Relaxed structures: ScVO4

In ScVO4, a fraction x of the V atoms was replaced by P. Every composition used one cell of 12 atoms with 2 of these sites, and the atoms and the lattice relaxed.

ScVO4 (I41/amd), relaxed in LDA (VASP):
{"group": "I4_1/amd", "origin": 2, "cell": {"a": 6.724, "c": 6.034}, "sites": [["O", "16h", 0, 0.0557, 0.6944], ["Sc", "4b", 0, 0.25, 0.375], ["V", "4a", 0, 0.25, 0.875]]}

ScVO4 (I41/amd), relaxed in SCAN+rVV10 (VASP):
{"group": "I4_1/amd", "origin": 2, "cell": {"a": 6.765, "c": 6.121}, "sites": [["O", "16h", 0, 0.0565, 0.6968], ["Sc", "4b", 0, 0.25, 0.375], ["V", "4a", 0, 0.25, 0.875]]}

Sc2VPO8 (I-4m2), relaxed in r2SCAN (VASP):
{"group": "I-4m2", "cell": {"a": 6.71, "c": 5.96}, "sites": [["O", "8i", 0, 0.1785, 0.3375], ["O", "8i", 0, 0.3082, 0.9365], ["P", "2b", 0, 0, 0.5], ["Sc", "2a", 0, 0, 0], ["Sc", "2c", 0, 0.5, 0.25], ["V", "2d", 0, 0.5, 0.75]]}

Sc2VPO8 (I-4m2), relaxed in LDA (VASP):
{"group": "I-4m2", "cell": {"a": 6.628, "c": 5.892}, "sites": [["O", "8i", 0, 0.1806, 0.3346], ["O", "8i", 0, 0.3068, 0.9384], ["P", "2b", 0, 0, 0.5], ["Sc", "2a", 0, 0, 0], ["Sc", "2c", 0, 0.5, 0.25], ["V", "2d", 0, 0.5, 0.75]]}

Sc2VPO8 (I-4m2), relaxed in SCAN+rVV10 (VASP):
{"group": "I-4m2", "cell": {"a": 6.677, "c": 5.951}, "sites": [["O", "8i", 0, 0.1792, 0.3375], ["O", "8i", 0, 0.3076, 0.9364], ["P", "2b", 0, 0, 0.5], ["Sc", "2a", 0, 0, 0], ["Sc", "2c", 0, 0.5, 0.25], ["V", "2d", 0, 0.5, 0.75]]}

ScPO4 (I41/amd), relaxed in r2SCAN (VASP):
{"group": "I4_1/amd", "origin": 2, "cell": {"a": 6.592, "c": 5.802}, "sites": [["O", "16h", 0, 0.07, 0.7073], ["P", "4a", 0, 0.25, 0.875], ["Sc", "4b", 0, 0.25, 0.375]]}

ScPO4 (I41/amd), relaxed in SCAN+rVV10 (VASP):
{"group": "I4_1/amd", "origin": 2, "cell": {"a": 6.56, "c": 5.793}, "sites": [["O", "16h", 0, 0.0695, 0.7072], ["P", "4a", 0, 0.25, 0.875], ["Sc", "4b", 0, 0.25, 0.375]]}
